Relaxed structures: Ge3Si2C

Hydrostatic pressure was applied to Ge3Si2C. The atoms and the lattice relaxed at each pressure.

Ge3Si2C (Imm2), relaxed in PBEsol (VASP):
{"group": "Imm2", "cell": {"a": 3.613, "b": 3.709, "c": 15.768}, "sites": [["C", "2a", 0, 0, 0.672], ["Ge", "2a", 0, 0, 0.0052], ["Ge", "2a", 0, 0, 0.3221], ["Ge", "2b", 0, 0.5, 0.6038], ["Si", "2b", 0, 0.5, 0.2314], ["Si", "2b", 0, 0.5, 0.9154]]}

Ge3Si2C (Imm2), at 5 GPa, relaxed in PBEsol (VASP):
{"group": "Imm2", "cell": {"a": 3.558, "b": 3.651, "c": 15.54}, "sites": [["C", "2a", 0, 0, 0.6719], ["Ge", "2a", 0, 0, 0.0054], ["Ge", "2a", 0, 0, 0.3219], ["Ge", "2b", 0, 0.5, 0.6044], ["Si", "2b", 0, 0.5, 0.2309], ["Si", "2b", 0, 0.5, 0.9155]]}

Ge3Si2C (Imm2), at 10 GPa, relaxed in PBEsol (VASP):
{"group": "Imm2", "cell": {"a": 3.51, "b": 3.603, "c": 15.359}, "sites": [["C", "2a", 0, 0, 0.6718], ["Ge", "2a", 0, 0, 0.0055], ["Ge", "2a", 0, 0, 0.3218], ["Ge", "2b", 0, 0.5, 0.6049], ["Si", "2b", 0, 0.5, 0.2305], ["Si", "2b", 0, 0.5, 0.9156]]}

Ge3Si2C (Imm2), at 15 GPa, relaxed in PBEsol (VASP):
{"group": "Imm2", "cell": {"a": 3.465, "b": 3.564, "c": 15.213}, "sites": [["C", "2a", 0, 0, 0.6716], ["Ge", "2a", 0, 0, 0.0056], ["Ge", "2a", 0, 0, 0.3216], ["Ge", "2b", 0, 0.5, 0.6055], ["Si", "2b", 0, 0.5, 0.2301], ["Si", "2b", 0, 0.5, 0.9157]]}
